Computed properties of MgGaAlSe2S2 (C2)

MgGaAlSe2S2 was built from MgGaAlSe2Te2 (C2) by replacing Te by S.

We optimised the atoms and lattice with plane-wave HSE06 in VASP, keeping the symmetry. For comparison we relaxed it with r2SCAN (VASP) and the machine-learned potential PET-MAD-S 1.6.

Computing times, on virtual CPUs of a shared Intel Xeon server
Method | k-points | One run
HSE06 (VASP) | 2×2×2 | 3.7 min on 1 CPU
r2SCAN (VASP) | 5×5×6 | 4.3 min on 1 CPU
HLE17 (VASP) | 5×5×6 | 4.2 min on 1 CPU
revM06 (VASP) | 3×3×3 | 4.1 min on 16 CPUs
PET-MAD-S 1.6 | n/a | under 1 s on 1 CPU
One run is the wall time to compute the 7-atom cell from scratch, at fixed geometry with those k-points, plus any analysis of its bands, orbitals and charges, which differs between methods. Semilocal runs correct the energies, forces and stresses of HSE06 (VASP) and revM06 (VASP) for a coarse k-mesh, and a single run's time leaves them out.

The formation energy's elemental references include the S8 molecule. The HSE06 k-mesh is coarse, which can put its gap about 0.1 eV off.

The crystal is monoclinic (C2). Its primitive cell in POSCAR format:
MgGaAlSe2S2
1.0
4.0363 -5.2119 -0.0992
4.0363 5.2119 -0.0992
-4.0311 0 4.048
Mg Al Ga Se S
1 1 1 2 2
Direct
0.0196 0.9804 0
0.2561 0.7439 0.5
0.5131 0.4869 0
0.6226 0.8708 0.013
0.1292 0.3774 0.987
0.8893 0.6029 0.4696
0.3971 0.1107 0.5304

Property | HSE06 | r2SCAN | PET-MAD-S 1.6
Band gap (eV) | 3.56 | 3.02 | n/a
Formation energy (eV/atom) | −1.101 | −1.145 | −1.153
Volume per atom (Å³) | 23.73 | 23.75 | 23.80
Bulk modulus (GPa) | 41 | 42 | 41
Harmonic-mean electron mass (m_e) | n/a | 0.284 | n/a
Harmonic-mean hole mass (m_e) | n/a | 1.16 | n/a

In HSE06 the valence edge is mainly Se p. Local-orbital LDA in the program SIESTA disagrees on the harmonic-mean hole mass, giving 0.50 m_e. revM06 typically makes a semiconductor's gap 1.3 eV too wide. The hybrid revM06 in the program VASP disagrees on the band gap, giving 5.16 eV.

At 0 K, PBEsol in the program VASP finds no imaginary vibration at the zone centre.